Relaxed structures: ScIn2GaO6

In ScIn2GaO6, every Sc atom was replaced by Al or Y. Each began in the structure of ScIn2GaO6, and the atoms and the lattice relaxed within its symmetry.

ScIn2GaO6 (R3), relaxed in PBE (Quantum ESPRESSO):
{"group": "R3", "cell": {"a": 5.394, "c": 14.348}, "sites": [["Ga", "3a", 0, 0, 0.646], ["In", "3a", 0, 0, 0.1416], ["In", "3a", 0, 0, 0.3562], ["O", "9b", 0.002, 0.717, 0.7483], ["O", "9b", 0.0095, 0.3588, 0.9178], ["Sc", "3a", 0, 0, 0.8578]]}

ScIn2GaO6 (R3), relaxed in revTPSS (VASP):
{"group": "R3", "cell": {"a": 5.387, "c": 14.23}, "sites": [["Ga", "3a", 0, 0, 0.6464], ["In", "3a", 0, 0, 0.1423], ["In", "3a", 0, 0, 0.3568], ["O", "9b", 0.0037, 0.7201, 0.7477], ["O", "9b", 0.0083, 0.3617, 0.9176], ["Sc", "3a", 0, 0, 0.8586]]}

YIn2GaO6 (R3), relaxed in revTPSS (VASP):
{"group": "R3", "cell": {"a": 5.48, "c": 14.366}, "sites": [["Ga", "3a", 0, 0, 0.648], ["In", "3a", 0, 0, 0.1422], ["In", "3a", 0, 0, 0.3576], ["O", "9b", 0.0084, 0.3888, 0.9172], ["O", "9b", 0.011, 0.7192, 0.7444], ["Y", "3a", 0, 0, 0.8672]]}

YIn2GaO6 (R3), held on the lattice of ScIn2GaO6, relaxed in PBE (Quantum ESPRESSO):
{"group": "R3", "cell": {"a": 5.394, "c": 14.348}, "sites": [["Ga", "3a", 0, 0, 0.3517], ["In", "3a", 0, 0, 0.6426], ["In", "3a", 0, 0, 0.8581], ["O", "9b", 0.0502, 0.6768, 0.922], ["O", "9b", 0.0554, 0.3426, 0.4162], ["Y", "3a", 0, 0, 0.133]]}
